Relaxed structures: Ga2S2Te

Sheets with different numbers of (0001) layers were taken from layered Ga2S2Te, stacked as in the bulk. Indices refer to the conventional cell of the ordered crystal (R-3m). Each sheet stands free in vacuum, and its atoms and in-plane lattice relaxed.

Ga2S2Te (R-3m), relaxed in rVV10 (our DFT code):
{"group": "R-3m", "cell": {"a": 3.717, "c": 28.336}, "sites": [["Ga", "6c", 0, 0, 0.4094], ["S", "6c", 0, 0, 0.2181], ["Te", "3a", 0, 0, 0]]}

Ga2S2Te (R-3m), relaxed in r2SCAN+D4 (VASP):
{"group": "R-3m", "cell": {"a": 3.649, "c": 27.994}, "sites": [["Ga", "6c", 0, 0, 0.4072], ["S", "6c", 0, 0, 0.2208], ["Te", "3a", 0, 0, 0]]}

Ga2S2Te (R-3m), relaxed in LDA (CP2K):
{"group": "R-3m", "cell": {"a": 3.615, "c": 27.29}, "sites": [["Ga", "6c", 0, 0, 0.4087], ["S", "6c", 0, 0, 0.2178], ["Te", "3a", 0, 0, 0]]}

A sheet of Ga2S2Te (R-3m), 1 layer, relaxed in r2SCAN+D3(BJ) (our DFT code):
5
Lattice="3.6422 0 0 -1.8211 3.1542 0 0 0 19.529" pbc="T T F"
S 1.821 1.051 6.604
Ga 0 2.103 7.692
Te 0 0 9.764
Ga 1.821 1.051 11.837
S 0 2.103 12.925

A sheet of Ga2S2Te (R-3m), 1 layer, relaxed in rVV10 (our DFT code):
5
Lattice="3.706 0 0 -1.853 3.2095 0 0 0 19.529" pbc="T T F"
S 1.853 1.07 6.488
Ga 0 2.14 7.599
Te 0 0 9.764
Ga 1.853 1.07 11.93
S 0 2.14 13.041

A sheet of Ga2S2Te (R-3m), 1 layer, relaxed in r2SCAN+D4 (VASP):
5
Lattice="3.643 0 0 -1.8215 3.1549 0 0 0 19.529" pbc="T T F"
S 1.822 1.052 6.601
Ga 0 2.103 7.688
Te 0 0 9.764
Ga 1.822 1.052 11.841
S 0 2.103 12.928

A sheet of Ga2S2Te (R-3m), 1 layer, relaxed in LDA (CP2K):
5
Lattice="3.6033 0 0 -1.8017 3.1206 0 0 0 19.529" pbc="T T F"
S 1.802 1.04 6.599
Ga 0 2.08 7.695
Te 0 0 9.764
Ga 1.802 1.04 11.834
S 0 2.08 12.93

A sheet of Ga2S2Te (R-3m), 2 layers, relaxed in r2SCAN+D3(BJ) (our DFT code):
10
Lattice="3.6452 0 0 -1.8226 3.1568 0 0 0 28.9742" pbc="T T F"
S 1.823 1.052 6.672
Ga 0 2.105 7.758
Te 0 0 9.825
Ga 1.823 1.052 11.888
S 0 2.105 12.972
S 0 0 16.002
Ga 1.823 1.052 17.086
Te 0 2.105 19.149
Ga 0 0 21.216
S 1.823 1.052 22.302

A sheet of Ga2S2Te (R-3m), 2 layers, relaxed in rVV10 (our DFT code):
10
Lattice="3.7126 0 0 -1.8563 3.2152 0 0 0 28.9742" pbc="T T F"
S 1.856 1.072 6.502
Ga 0 2.143 7.612
Te 0 0 9.772
Ga 1.856 1.072 11.927
S 0 2.143 13.037
S 0 0 15.937
Ga 1.856 1.072 17.047
Te 0 2.143 19.202
Ga 0 0 21.362
S 1.856 1.072 22.472

A sheet of Ga2S2Te (R-3m), 2 layers, relaxed in r2SCAN+D4 (VASP):
10
Lattice="3.6461 0 0 -1.823 3.1576 0 0 0 28.9742" pbc="T T F"
S 1.823 1.053 6.673
Ga 0 2.105 7.758
Te 0 0 9.826
Ga 1.823 1.053 11.891
S 0 2.105 12.973
S 0 0 16.001
Ga 1.823 1.053 17.083
Te 0 2.105 19.148
Ga 0 0 21.216
S 1.823 1.053 22.301

A sheet of Ga2S2Te (R-3m), 2 layers, relaxed in LDA (CP2K):
10
Lattice="3.6093 0 0 -1.8047 3.1258 0 0 0 28.9742" pbc="T T F"
S 1.805 1.042 6.781
Ga 0 2.084 7.875
Te 0 0 9.941
Ga 1.805 1.042 12.004
S 0 2.084 13.102
S 0 0 15.872
Ga 1.805 1.042 16.971
Te 0 2.084 19.033
Ga 0 0 21.099
S 1.805 1.042 22.193
